Relaxed structures: Si2CGe

Biaxial strain was applied to Si2CGe in the (001) plane. Positive strain is tensile. Indices refer to the conventional cell of the ordered crystal (Pmn21). The atoms and the rest of the lattice relaxed, so that the only stress is the imposed one.

Si2CGe (Pmn21), relaxed in PBE (Quantum ESPRESSO):
{"group": "Pmn2_1", "cell": {"a": 3.437, "b": 7.168, "c": 4.905}, "sites": [["C", "2a", 0, 0.5938, 0.995], ["Ge", "2a", 0, 0.1364, 0.9902], ["Si", "2a", 0, 0.4086, 0.708], ["Si", "2a", 0, 0.8284, 0.8068]]}

Si2CGe (Pmn21), -0.75% biaxial strain in the (001) plane, relaxed in PBE (Quantum ESPRESSO):
{"group": "Pmn2_1", "cell": {"a": 3.411, "b": 7.114, "c": 4.933}, "sites": [["C", "2a", 0, 0.5932, 0.9953], ["Ge", "2a", 0, 0.1367, 0.99], ["Si", "2a", 0, 0.4086, 0.7075], ["Si", "2a", 0, 0.8284, 0.8072]]}

Si2CGe (Pmn21), -1.5% biaxial strain in the (001) plane, relaxed in PBE (Quantum ESPRESSO):
{"group": "Pmn2_1", "cell": {"a": 3.386, "b": 7.06, "c": 4.963}, "sites": [["C", "2a", 0, 0.5926, 0.9954], ["Ge", "2a", 0, 0.137, 0.9899], ["Si", "2a", 0, 0.4087, 0.7069], ["Si", "2a", 0, 0.8284, 0.8078]]}

Si2CGe (Pmn21), -2.25% biaxial strain in the (001) plane, relaxed in PBE (Quantum ESPRESSO):
{"group": "Pmn2_1", "cell": {"a": 3.36, "b": 7.006, "c": 4.995}, "sites": [["C", "2a", 0, 0.592, 0.9954], ["Ge", "2a", 0, 0.1373, 0.9897], ["Si", "2a", 0, 0.4088, 0.7063], ["Si", "2a", 0, 0.8285, 0.8086]]}

Si2CGe (Pmn21), -2.25% biaxial strain in the (001) plane, other dimensions held, relaxed in PBE (Quantum ESPRESSO):
{"group": "Pmn2_1", "cell": {"a": 3.36, "b": 7.006, "c": 4.905}, "sites": [["C", "2a", 0, 0.5917, 0.9965], ["Ge", "2a", 0, 0.1367, 0.9883], ["Si", "2a", 0, 0.4088, 0.7062], ["Si", "2a", 0, 0.8278, 0.809]]}
